Tetragonal Ti4Cu3PtAl8 from first principles

Ti4Cu3PtAl8 was modelled from TiNiAl2 (P4/mmm) by replacing Ni by Pt, then replacing Pt by Cu, then replacing 25% of the Cu by Pt in an ordered pattern.

Structure relaxed by r2SCAN in the program VASP. Relaxed separately: PBEsol (VASP) and the machine-learned potential MACE-MPA-0.

Computing times, on virtual CPUs of a shared Intel Xeon server
Method | k-points | One run
r2SCAN (VASP) | 6×6×6 | not given
r2SCAN (GPAW) | 6×6×6 | 7.1 min on 8 CPUs
PBEsol (VASP) | 6×6×6 | not given
MACE-MPA-0 | n/a | under 1 s on 1 CPU
One run is the wall time to compute the 16-atom cell from scratch, at fixed geometry with those k-points, plus any analysis of its bands, orbitals and charges, which differs between methods.

The density of states is a broadened average over interpolated bands, and can be 20% or more from the value at the Fermi level itself. A review of the runs doubts the density of states, as the average over energy may be far from the value at the Fermi level itself, and can even change the other way.

The crystal is tetragonal (I4/mmm). Its primitive cell in fractional coordinates:
a, b, c = 5.743, 5.743, 8.188 Å; α, β, γ = 110.53°, 69.47°, 90°
Al 0.1154 0.8846 0.2754
Al 0.1154 0.3907 0.2754
Al 0.6093 0.8846 0.2754
Al 0.6093 0.3907 0.2754
Al 0.8907 0.1093 0.7246
Al 0.8907 0.6154 0.7246
Al 0.3846 0.1093 0.7246
Al 0.3846 0.6154 0.7246
Ti 0.9985 0.0015 0.0029
Ti 0 0.5 0
Ti 0.5 0 0
Ti 0.5015 0.4985 0.9971
Pt 0.75 0.25 0.5
Cu 0.75 0.75 0.5
Cu 0.25 0.25 0.5
Cu 0.25 0.75 0.5

Formation energy (eV/atom): r2SCAN gives −0.484, PBEsol gives −0.447, MACE-MPA-0 gives −0.443
Volume per atom (Å³): r2SCAN gives 14.66, PBEsol gives 14.50, MACE-MPA-0 gives 14.73
Bulk modulus (GPa): MACE-MPA-0 gives 134
Density of states within 0.4 eV of E_F (states/eV per atom): r2SCAN gives 0.43, PBEsol gives 0.48

It has no band gap in r2SCAN, and the states at the Fermi level are mainly Ti d. The force field EAM has no result, as it relaxes the crystal to another structure.

At 0 K, MACE-MPA-0 finds no imaginary vibration in a supercell of 64 atoms. Its r2SCAN energy of mixing from TiCuAl2 and TiPtAl2 in the P4/mmm structure is −16 meV/atom.